FeCo2Al4 (I4/mmm)

The starting structure is a calculated one from the Alexandria database (agm005986379).

We optimised the atoms and lattice with plane-wave r2SCAN in VASP, keeping the symmetry. We then ran PBEsol+SOC (VASP) on the result. For comparison we relaxed it with PBEsol (VASP) and the machine-learned potential MACE-MPA-0.

Computing times, on virtual CPUs of a shared Intel Xeon server
Method | k-points | One run
r2SCAN (VASP) | 9×9×9 | not given
r2SCAN (GPAW) | 9×9×9 | 7.7 min on 8 CPUs
PBEsol (VASP) | 9×9×9 | not given
PBEsol+SOC (VASP) | 9×9×9 | not given
SCAN (GPAW) | 9×9×9 | 10 min on 6 CPUs
r2SCAN-L (VASP) | 9×9×9 | not given
HSE06 (VASP) | 8×8×8 | not given
RPA@PBEsol (VASP) | n/a | not given
MACE-MPA-0 | n/a | under 1 s on 1 CPU
PBEsol+DMFT (w2dynamics) | 10×10×10 | not given
One run is the wall time to compute the 7-atom cell from scratch, at fixed geometry with those k-points, plus any analysis of its bands, orbitals and charges, which differs between methods. HSE06 (VASP) takes its exact exchange from every second k-point along each axis. The RPA's time for a cell covers about twenty starts of its program, on the primitive cell and several k-meshes, which count as one run. DMFT's k-points and times are for primitive cells, which can have fewer atoms, and one run covers its bands and all the iterations of its loop.

r2SCAN tends to overstate a metal's moments. The density of states is a broadened average over interpolated bands, and can be 20% or more from the value at the Fermi level itself. The spins were started parallel, and another order may lie lower.

data_FeCo2Al4
_symmetry_space_group_name_H-M 'I4/mmm'
_symmetry_Int_Tables_number 139
_cell_length_a 5.638
_cell_length_b 5.638
_cell_length_c 5.727
_cell_angle_alpha 90
_cell_angle_beta 90
_cell_angle_gamma 90
loop_
_atom_site_label
_atom_site_fract_x
_atom_site_fract_y
_atom_site_fract_z
Al1 0.25 0.25 0.25
Fe1 0 0 0
Co1 0 0.5 0

Property | Method and value
Formation energy (eV/atom) | PBEsol gives −0.448, MACE-MPA-0 gives −0.438
Spin moment per atom (μB) | PBEsol gives 0.02, PBEsol+SOC gives 0.03
Volume per atom (Å³) | PBEsol gives 12.72, MACE-MPA-0 gives 13.01
Bulk modulus (GPa) | PBEsol gives 161, MACE-MPA-0 gives 150
Density of states at E_F (states/eV per atom) | PBEsol gives 0.44, PBEsol+SOC gives 0.43
Shear modulus (GPa) | PBEsol gives 103, MACE-MPA-0 gives 92
Debye temperature from elasticity (K) | PBEsol gives 627, MACE-MPA-0 gives 595

The force field EAM has no result, as it relaxes the crystal to another structure. Dynamical mean-field theory (PBEsol+DMFT in w2dynamics; U = 7.3 eV and J = 0.88 eV on Co d; U = 6.6 eV and J = 0.82 eV on Fe d) describes the paramagnet at 600 K. Such results depend on U and J. The paramagnet is a Fermi liquid. It has a mass enhancement of 1.4 and no large unscreened d moment.

At 0 K, MACE-MPA-0 finds no imaginary vibration in a supercell of 56 atoms. The RPA's numerical error is about 5 meV per atom in a crystal with a clear gap and 15 in one without, or at times three times that, so it doesn't resolve smaller differences. Its formation energies count from magnetic elements whose own energies can be 0.1 to 0.2 eV per atom off. In RPA@PBEsol (VASP), at the r2SCAN geometry and so with some strain energy, this crystal's formation energy from the elements is −0.343 eV/atom.